Crystal record: NbZrCN (P3m1)

This crystal was modelled from HfZrCN (P3m1; itself made from HfN by substitution) by replacing Hf by Nb.

Structure relaxed by PBEsol in the program VASP. Relaxed separately: the machine-learned potential PET-OMat-S.

Computing times, on virtual CPUs of a shared server
Method | k-points | One run
PBEsol (VASP) | 13×13×7 | 62 s on 1 CPU
rSCAN (VASP) | 13×13×7 | 3.6 min on 1 CPU
PET-OMat-S | n/a | under 1 s on 1 CPU
One run is the wall time to compute the 4-atom cell from scratch, at fixed geometry with those k-points, plus any analysis of its bands, orbitals and charges, which differs between methods.

The density of states is a broadened average over interpolated bands, and can be 20% or more from the value at the Fermi level itself. The formation energy's elemental references include diamond-cubic C. The Fermi velocity is from interpolated bands, which at times puts it 10 to 20% too low.

data_NbZrCN
_symmetry_space_group_name_H-M 'P3m1'
_symmetry_Int_Tables_number 156
_cell_length_a 3.12
_cell_length_b 3.12
_cell_length_c 5.413
_cell_angle_alpha 90
_cell_angle_beta 90
_cell_angle_gamma 120
loop_
_atom_site_label
_atom_site_fract_x
_atom_site_fract_y
_atom_site_fract_z
C1 0 0 0.4889
N1 0 0 0.0099
Zr1 0.6667 0.3333 0.7457
Nb1 0.3333 0.6667 0.2555

Property | PBEsol | PET-OMat-S
Formation energy (eV/atom) | −1.183 | −1.054
Volume per atom (Å³) | 11.41 | 11.81
Bulk modulus (GPa) | n/a | 245
Density of states at E_F (states/eV per atom) | 0.20 | n/a
Mean Fermi velocity (10⁵ m/s) | 4.8 | n/a

It has no band gap in PBEsol, and the states at the Fermi level are mainly Zr d and Nb d.

At 0 K, PET-OMat-S finds no imaginary vibration in a supercell of 32 atoms.